Relaxed structures: Cd5Se2Te3

In Cd5Se2Te3, every Cd atom was replaced by Mg, Zn or Hg. Each began in the structure of Cd5Se2Te3, and the atoms and the lattice relaxed within its symmetry.

Mg5Se2Te3 (Cm), relaxed in PBE (VASP):
{"group": "Cm", "cell": {"a": 14.792, "b": 4.456, "c": 10.906, "beta": 119.75}, "sites": [["Mg", "2a", 0.0873, 0.5, 0.3775], ["Mg", "2a", 0.2101, 0, 0.7992], ["Mg", "2a", 0.3101, 0.5, 0.2052], ["Mg", "2a", 0.4013, 0, 0.6203], ["Mg", "2a", 0.4924, 0.5, 0.9988], ["Se", "2a", 0.4044, 0, 0.8615], ["Se", "2a", 0.4979, 0.5, 0.2418], ["Te", "2a", 0.099, 0.5, 0.6426], ["Te", "2a", 0.1989, 0, 0.0485], ["Te", "2a", 0.2986, 0.5, 0.4546]]}

Hg5Se2Te3 (Cm), held on the lattice of Cd5Se2Te3, relaxed in PBE (VASP):
{"group": "Cm", "cell": {"a": 15.132, "b": 4.568, "c": 11.169, "beta": 119.67}, "sites": [["Hg", "2a", 0.0899, 0.5, 0.3825], ["Hg", "2a", 0.2064, 0, 0.7972], ["Hg", "2a", 0.3068, 0.5, 0.2057], ["Hg", "2a", 0.4007, 0, 0.6164], ["Hg", "2a", 0.4972, 0.5, 0.9993], ["Se", "2a", 0.4032, 0, 0.8592], ["Se", "2a", 0.4975, 0.5, 0.2428], ["Te", "2a", 0.0986, 0.5, 0.6438], ["Te", "2a", 0.2008, 0, 0.0487], ["Te", "2a", 0.2989, 0.5, 0.4544]]}
